Computed properties of In2SbAsSeTe5 (Pm)

This crystal was built from Bi2Sb2SeTe5 (P2/m; itself made from Sb2Te3 by substitution) by replacing 50% of the Sb by As in an ordered pattern, then replacing Bi by In.

Method
VASP relaxed the cell in PBE+D3(BJ), with PBE PAW potentials (As, Se, In_d, Sb, Te), a 450 eV cutoff, Gaussian smearing of 0.1 eV.

Computing times, on virtual CPUs of a shared server
Method | k-points | One run
PBE+D3(BJ) (VASP) | 4×7×3 | 3.5 min on 1 CPU
One run is the wall time to compute the 10-atom cell from scratch, at fixed geometry with those k-points, plus any analysis of its bands, orbitals and charges, which differs between methods.

The density of states is a broadened average over interpolated bands, and can be 20% or more from the value at the Fermi level itself. The orbitals' densities at the program's own Fermi level add up to more than the PBE+D3(BJ) density of states. Two such values in three are over 10% too low, and some by half.

Structure
The crystal is monoclinic (Pm). Its primitive cell in POSCAR format:
In2SbAsSeTe5
1.0
7.1866 0 -0.0123
0 4.1654 0
-2.4122 0 9.5845
Se As Sb Te In
1 1 1 5 2
Direct
0.5055 0.5 0.9928
0.595 0 0.8046
0.4035 0 0.181
0.7882 0 0.3709
0.2213 0 0.6391
0.9868 0 0.9969
0.2927 0.5 0.359
0.7022 0.5 0.6488
0.1149 0.5 0.8107
0.8899 0.5 0.1963

Properties
Property | PBE+D3(BJ)
Formation energy (eV/atom) | −0.183
Volume per atom (Å³) | 28.68
Density of states within 0.4 eV of E_F (states/eV per atom) | 0.26

It has no band gap in PBE+D3(BJ).